Relaxed structures: HfPd2Cu

In HfPd2Cu, one Hf atom in 8 was replaced by Ti, Zr or Nb. All runs used one cell of 32 atoms, in which the atoms and the lattice relaxed.

HfPd2Cu (Pmmn), relaxed in HSE06:
{"group": "Pmmn", "origin": 2, "cell": {"a": 4.598, "b": 5.577, "c": 4.819}, "sites": [["Cu", "2b", 0.25, 0.75, 0.8113], ["Hf", "2a", 0.25, 0.25, 0.8384], ["Pd", "4e", 0.25, 0.5007, 0.3226]]}

HfPd2Cu (Pmmn), relaxed in HSEsol:
{"group": "Pmmn", "origin": 2, "cell": {"a": 4.55, "b": 5.514, "c": 4.777}, "sites": [["Cu", "2b", 0.25, 0.75, 0.8118], ["Hf", "2a", 0.25, 0.25, 0.8397], ["Pd", "4e", 0.25, 0.5006, 0.324]]}

Ti substituting for Hf in HfPd2Cu (Pmmn), 1 in 8, relaxed in r2SCAN:
{"group": "Imm2", "cell": {"a": 9.109, "b": 11.089, "c": 9.603}, "sites": [["Cu", "4c", 0.2473, 0.5, 0.3409], ["Cu", "4c", 0.2494, 0, 0.3443], ["Cu", "4d", 0, 0.2504, 0.655], ["Cu", "4d", 0, 0.2523, 0.157], ["Hf", "2a", 0, 0, 0.1711], ["Hf", "2a", 0, 0, 0.6705], ["Hf", "2b", 0, 0.5, 0.6704], ["Hf", "8e", 0.2491, 0.2507, 0.8299], ["Pd", "4d", 0, 0.1252, 0.9123], ["Pd", "4d", 0, 0.1257, 0.4137], ["Pd", "4d", 0, 0.3763, 0.4077], ["Pd", "4d", 0, 0.3764, 0.9145], ["Pd", "8e", 0.2466, 0.3765, 0.0896], ["Pd", "8e", 0.2497, 0.375, 0.5868], ["Ti", "2b", 0, 0.5, 0.1718]]}

Ti substituting for Hf in HfPd2Cu (Pmmn), 1 in 8, relaxed in PBEsol:
{"group": "Imm2", "cell": {"a": 9.049, "b": 11.014, "c": 9.556}, "sites": [["Cu", "4c", 0.2473, 0.5, 0.3404], ["Cu", "4c", 0.2495, 0, 0.3438], ["Cu", "4d", 0, 0.2503, 0.6555], ["Cu", "4d", 0, 0.2524, 0.1575], ["Hf", "2a", 0, 0, 0.1711], ["Hf", "2a", 0, 0, 0.6706], ["Hf", "2b", 0, 0.5, 0.6703], ["Hf", "8e", 0.2492, 0.2507, 0.8299], ["Pd", "4d", 0, 0.1251, 0.9129], ["Pd", "4d", 0, 0.1256, 0.4143], ["Pd", "4d", 0, 0.3764, 0.915], ["Pd", "4d", 0, 0.3765, 0.4081], ["Pd", "8e", 0.2464, 0.3764, 0.0892], ["Pd", "8e", 0.2497, 0.3749, 0.5863], ["Ti", "2b", 0, 0.5, 0.1716]]}

Ti substituting for Hf in HfPd2Cu (Pmmn), 1 in 8, relaxed in HSE06:
{"group": "Imm2", "cell": {"a": 9.167, "b": 11.131, "c": 9.592}, "sites": [["Cu", "4c", 0.2475, 0.5, 0.3418], ["Cu", "4c", 0.2493, 0, 0.345], ["Cu", "4d", 0, 0.2505, 0.6545], ["Cu", "4d", 0, 0.2523, 0.1564], ["Hf", "2a", 0, 0, 0.1694], ["Hf", "2a", 0, 0, 0.6688], ["Hf", "2b", 0, 0.5, 0.669], ["Hf", "8e", 0.249, 0.2507, 0.8315], ["Pd", "4d", 0, 0.1255, 0.9112], ["Pd", "4d", 0, 0.126, 0.4124], ["Pd", "4d", 0, 0.3763, 0.4061], ["Pd", "4d", 0, 0.3763, 0.9138], ["Pd", "8e", 0.2465, 0.3767, 0.0906], ["Pd", "8e", 0.2497, 0.3752, 0.588], ["Ti", "2b", 0, 0.5, 0.1704]]}

Zr substituting for Hf in HfPd2Cu (Pmmn), 1 in 8, relaxed in r2SCAN:
{"group": "Imm2", "cell": {"a": 9.142, "b": 11.112, "c": 9.656}, "sites": [["Cu", "4c", 0.2491, 0, 0.8446], ["Cu", "4c", 0.2497, 0.5, 0.8437], ["Cu", "4d", 0, 0.2493, 0.156], ["Cu", "4d", 0, 0.2499, 0.6567], ["Hf", "2a", 0, 0, 0.1708], ["Hf", "2a", 0, 0, 0.6709], ["Hf", "2b", 0, 0.5, 0.6709], ["Hf", "8e", 0.2498, 0.2502, 0.3289], ["Pd", "4d", 0, 0.125, 0.412], ["Pd", "4d", 0, 0.1252, 0.9125], ["Pd", "4d", 0, 0.3745, 0.9118], ["Pd", "4d", 0, 0.3745, 0.4137], ["Pd", "8e", 0.249, 0.1252, 0.5868], ["Pd", "8e", 0.25, 0.1248, 0.0878], ["Zr", "2b", 0, 0.5, 0.1714]]}

Zr substituting for Hf in HfPd2Cu (Pmmn), 1 in 8, relaxed in PBEsol:
{"group": "Imm2", "cell": {"a": 9.083, "b": 11.036, "c": 9.606}, "sites": [["Cu", "4c", 0.2493, 0, 0.8439], ["Cu", "4c", 0.2498, 0.5, 0.8433], ["Cu", "4d", 0, 0.2495, 0.1565], ["Cu", "4d", 0, 0.25, 0.6571], ["Hf", "2a", 0, 0, 0.1708], ["Hf", "2a", 0, 0, 0.6709], ["Hf", "2b", 0, 0.5, 0.671], ["Hf", "8e", 0.2498, 0.2502, 0.3289], ["Pd", "4d", 0, 0.125, 0.4126], ["Pd", "4d", 0, 0.1251, 0.913], ["Pd", "4d", 0, 0.3746, 0.9124], ["Pd", "4d", 0, 0.3747, 0.414], ["Pd", "8e", 0.2492, 0.1253, 0.5864], ["Pd", "8e", 0.25, 0.1249, 0.0873], ["Zr", "2b", 0, 0.5, 0.1714]]}

Zr substituting for Hf in HfPd2Cu (Pmmn), 1 in 8, relaxed in HSE06:
{"group": "Imm2", "cell": {"a": 9.198, "b": 11.154, "c": 9.647}, "sites": [["Cu", "4c", 0.2494, 0, 0.8449], ["Cu", "4c", 0.2497, 0.5, 0.8444], ["Cu", "4d", 0, 0.2497, 0.1555], ["Cu", "4d", 0, 0.25, 0.656], ["Hf", "2a", 0, 0, 0.1692], ["Hf", "2a", 0, 0, 0.6693], ["Hf", "2b", 0, 0.5, 0.6693], ["Hf", "8e", 0.2499, 0.2502, 0.3305], ["Pd", "4d", 0, 0.1253, 0.4109], ["Pd", "4d", 0, 0.1254, 0.9114], ["Pd", "4d", 0, 0.3744, 0.4122], ["Pd", "4d", 0, 0.3744, 0.9109], ["Pd", "8e", 0.2493, 0.1249, 0.5881], ["Pd", "8e", 0.25, 0.1246, 0.0889], ["Zr", "2b", 0, 0.5, 0.1699]]}

Nb substituting for Hf in HfPd2Cu (Pmmn), 1 in 8, relaxed in r2SCAN:
{"group": "Imm2", "cell": {"a": 9.132, "b": 11.071, "c": 9.627}, "sites": [["Cu", "4c", 0.2481, 0.5, 0.3407], ["Cu", "4c", 0.2492, 0, 0.343], ["Cu", "4d", 0, 0.2504, 0.6566], ["Cu", "4d", 0, 0.2526, 0.157], ["Hf", "2a", 0, 0, 0.1714], ["Hf", "2a", 0, 0, 0.671], ["Hf", "2b", 0, 0.5, 0.6711], ["Hf", "8e", 0.2493, 0.2503, 0.8289], ["Nb", "2b", 0, 0.5, 0.1733], ["Pd", "4d", 0, 0.1253, 0.9126], ["Pd", "4d", 0, 0.1256, 0.414], ["Pd", "4d", 0, 0.3755, 0.4111], ["Pd", "4d", 0, 0.3759, 0.9142], ["Pd", "8e", 0.2475, 0.3761, 0.0879], ["Pd", "8e", 0.2498, 0.125, 0.087]]}

Nb substituting for Hf in HfPd2Cu (Pmmn), 1 in 8, relaxed in PBEsol:
{"group": "Imm2", "cell": {"a": 9.072, "b": 10.996, "c": 9.58}, "sites": [["Cu", "4c", 0.248, 0.5, 0.3402], ["Cu", "4c", 0.2492, 0, 0.3425], ["Cu", "4d", 0, 0.2503, 0.6571], ["Cu", "4d", 0, 0.2527, 0.1575], ["Hf", "2a", 0, 0, 0.1713], ["Hf", "2a", 0, 0, 0.6711], ["Hf", "2b", 0, 0.5, 0.6711], ["Hf", "8e", 0.2494, 0.2503, 0.829], ["Nb", "2b", 0, 0.5, 0.173], ["Pd", "4d", 0, 0.1252, 0.9131], ["Pd", "4d", 0, 0.1255, 0.4145], ["Pd", "4d", 0, 0.3756, 0.4114], ["Pd", "4d", 0, 0.376, 0.9147], ["Pd", "8e", 0.2474, 0.3761, 0.0875], ["Pd", "8e", 0.2498, 0.1251, 0.0864]]}

Nb substituting for Hf in HfPd2Cu (Pmmn), 1 in 8, relaxed in HSE06:
{"group": "Imm2", "cell": {"a": 9.186, "b": 11.108, "c": 9.615}, "sites": [["Cu", "4c", 0.2479, 0.5, 0.3414], ["Cu", "4c", 0.2492, 0, 0.3438], ["Cu", "4d", 0, 0.2504, 0.6558], ["Cu", "4d", 0, 0.2528, 0.1564], ["Hf", "2a", 0, 0, 0.1698], ["Hf", "2a", 0, 0, 0.6694], ["Hf", "2b", 0, 0.5, 0.6697], ["Hf", "8e", 0.2492, 0.2503, 0.8304], ["Nb", "2b", 0, 0.5, 0.1718], ["Pd", "4d", 0, 0.1255, 0.9116], ["Pd", "4d", 0, 0.1259, 0.413], ["Pd", "4d", 0, 0.3755, 0.4096], ["Pd", "4d", 0, 0.3758, 0.9135], ["Pd", "8e", 0.2469, 0.3763, 0.0889], ["Pd", "8e", 0.2497, 0.1249, 0.0881]]}

Nb substituting for Hf in HfPd2Cu (Pmmn), 1 in 8, relaxed in HSEsol:
{"group": "Imm2", "cell": {"a": 9.092, "b": 10.985, "c": 9.532}, "sites": [["Cu", "4c", 0.248, 0.5, 0.3412], ["Cu", "4c", 0.2492, 0, 0.3435], ["Cu", "4d", 0, 0.2504, 0.656], ["Cu", "4d", 0, 0.2527, 0.1566], ["Hf", "2a", 0, 0, 0.1704], ["Hf", "2a", 0, 0, 0.6701], ["Hf", "2b", 0, 0.5, 0.6703], ["Hf", "8e", 0.2493, 0.2503, 0.8298], ["Nb", "2b", 0, 0.5, 0.1722], ["Pd", "4d", 0, 0.1254, 0.9123], ["Pd", "4d", 0, 0.1258, 0.4136], ["Pd", "4d", 0, 0.3755, 0.4104], ["Pd", "4d", 0, 0.3758, 0.9141], ["Pd", "8e", 0.247, 0.3763, 0.0882], ["Pd", "8e", 0.2497, 0.1249, 0.0874]]}
